Relaxed structures: Ge3Sc2Se3Te3

In Ge3Sc2Se3Te3, one Se atom in 9 (6-fold site) was replaced by S or As. All runs used one cell of 33 atoms, in which the atoms and the lattice relaxed.

Ge3Sc2Se3Te3 (P-1), relaxed in PBEsol (GPAW):
{"group": "P-1", "cell": {"a": 5.625, "b": 6.981, "c": 7.965, "alpha": 71.81, "beta": 90.0, "gamma": 66.29}, "sites": [["Ge", "1b", 0, 0, 0.5], ["Ge", "2i", 0.3233, 0.3529, 0.6544], ["Sc", "2i", 0.3371, 0.325, 0.1621], ["Se", "1f", 0.5, 0, 0.5], ["Se", "2i", 0.1785, 0.6434, 0.8282], ["Te", "1d", 0.5, 0, 0], ["Te", "2i", 0.1586, 0.6826, 0.307]]}

Ge3Sc2Se3Te3 (P-1), relaxed in LDA (CP2K):
{"group": "P-1", "cell": {"a": 5.592, "b": 6.95, "c": 7.916, "alpha": 108.22, "beta": 90.02, "gamma": 113.66}, "sites": [["Ge", "1b", 0, 0, 0.5], ["Ge", "2i", 0.3213, 0.6432, 0.6524], ["Sc", "2i", 0.3375, 0.6758, 0.1619], ["Se", "1f", 0.5, 0, 0.5], ["Se", "2i", 0.1783, 0.3561, 0.828], ["Te", "1d", 0.5, 0, 0], ["Te", "2i", 0.1582, 0.3162, 0.3047]]}

S substituting for Se (6-fold site) in Ge3Sc2Se3Te3 (P-1), 1 in 9, relaxed in PBEsol (GPAW):
{"group": "P-1", "cell": {"a": 8.777, "b": 9.725, "c": 10.563, "alpha": 106.91, "beta": 90.18, "gamma": 110.52}, "sites": [["Ge", "1d", 0.5, 0, 0], ["Ge", "2i", 0.1247, 0.7783, 0.727], ["Ge", "2i", 0.1657, 0.6631, 0.3365], ["Ge", "2i", 0.2079, 0.5544, 0.9391], ["Ge", "2i", 0.4591, 0.1132, 0.395], ["S", "1g", 0, 0.5, 0.5], ["Sc", "2i", 0.0583, 0.8957, 0.1174], ["Sc", "2i", 0.2656, 0.4404, 0.5474], ["Sc", "2i", 0.3918, 0.2301, 0.7821], ["Se", "2i", 0.12, 0.2934, 0.7348], ["Se", "2i", 0.2117, 0.0388, 0.9295], ["Se", "2i", 0.3327, 0.8321, 0.168], ["Se", "2i", 0.457, 0.6254, 0.4029], ["Te", "1e", 0.5, 0.5, 0], ["Te", "2i", 0.0734, 0.3789, 0.1104], ["Te", "2i", 0.1675, 0.1674, 0.3336], ["Te", "2i", 0.2597, 0.9532, 0.5555], ["Te", "2i", 0.4069, 0.712, 0.777]]}

S substituting for Se (6-fold site) in Ge3Sc2Se3Te3 (P-1), 1 in 9, relaxed in LDA (CP2K):
{"group": "P-1", "cell": {"a": 8.723, "b": 9.667, "c": 10.507, "alpha": 106.9, "beta": 90.12, "gamma": 110.45}, "sites": [["Ge", "1d", 0.5, 0, 0], ["Ge", "2i", 0.1276, 0.7797, 0.7289], ["Ge", "2i", 0.1663, 0.6632, 0.3366], ["Ge", "2i", 0.2053, 0.5535, 0.9377], ["Ge", "2i", 0.4613, 0.1136, 0.3961], ["S", "1g", 0, 0.5, 0.5], ["Sc", "2i", 0.0586, 0.8962, 0.1179], ["Sc", "2i", 0.2648, 0.44, 0.547], ["Sc", "2i", 0.3922, 0.2306, 0.7826], ["Se", "2i", 0.1197, 0.2932, 0.7345], ["Se", "2i", 0.2122, 0.0395, 0.9301], ["Se", "2i", 0.3328, 0.8323, 0.1679], ["Se", "2i", 0.4566, 0.6253, 0.4027], ["Te", "1e", 0.5, 0.5, 0], ["Te", "2i", 0.0745, 0.3779, 0.1102], ["Te", "2i", 0.1674, 0.1676, 0.3336], ["Te", "2i", 0.2585, 0.9541, 0.5556], ["Te", "2i", 0.4082, 0.711, 0.7769]]}

As substituting for Se (6-fold site) in Ge3Sc2Se3Te3 (P-1), 1 in 9, relaxed in PBEsol (GPAW):
{"group": "P-1", "cell": {"a": 8.767, "b": 9.74, "c": 10.541, "alpha": 106.49, "beta": 90.05, "gamma": 110.6}, "sites": [["As", "1g", 0, 0.5, 0.5], ["Ge", "1d", 0.5, 0, 0], ["Ge", "2i", 0.1207, 0.7628, 0.7154], ["Ge", "2i", 0.1612, 0.6593, 0.3409], ["Ge", "2i", 0.2066, 0.5533, 0.9382], ["Ge", "2i", 0.459, 0.1127, 0.3954], ["Sc", "2i", 0.0591, 0.897, 0.1159], ["Sc", "2i", 0.274, 0.4381, 0.5489], ["Sc", "2i", 0.3914, 0.227, 0.7863], ["Se", "2i", 0.1227, 0.2924, 0.7371], ["Se", "2i", 0.2104, 0.0371, 0.929], ["Se", "2i", 0.3332, 0.8341, 0.1656], ["Se", "2i", 0.4542, 0.6281, 0.4016], ["Te", "1e", 0.5, 0.5, 0], ["Te", "2i", 0.0739, 0.3798, 0.1115], ["Te", "2i", 0.1671, 0.1668, 0.3329], ["Te", "2i", 0.259, 0.9538, 0.5562], ["Te", "2i", 0.4075, 0.7122, 0.7772]]}

As substituting for Se (6-fold site) in Ge3Sc2Se3Te3 (P-1), 1 in 9, relaxed in LDA (CP2K):
{"group": "P-1", "cell": {"a": 8.72, "b": 9.684, "c": 10.491, "alpha": 106.53, "beta": 90.01, "gamma": 110.54}, "sites": [["As", "1g", 0, 0.5, 0.5], ["Ge", "1d", 0.5, 0, 0], ["Ge", "2i", 0.1232, 0.763, 0.7163], ["Ge", "2i", 0.1601, 0.6585, 0.3415], ["Ge", "2i", 0.2044, 0.5526, 0.9372], ["Ge", "2i", 0.4612, 0.1134, 0.3966], ["Sc", "2i", 0.0598, 0.8976, 0.1163], ["Sc", "2i", 0.2737, 0.4375, 0.5485], ["Sc", "2i", 0.392, 0.2273, 0.7869], ["Se", "2i", 0.1225, 0.2921, 0.7369], ["Se", "2i", 0.2105, 0.0374, 0.9292], ["Se", "2i", 0.3333, 0.8341, 0.1653], ["Se", "2i", 0.4541, 0.6278, 0.4014], ["Te", "1e", 0.5, 0.5, 0], ["Te", "2i", 0.0746, 0.3786, 0.111], ["Te", "2i", 0.1671, 0.1667, 0.333], ["Te", "2i", 0.2582, 0.9549, 0.5567], ["Te", "2i", 0.4086, 0.711, 0.7767]]}
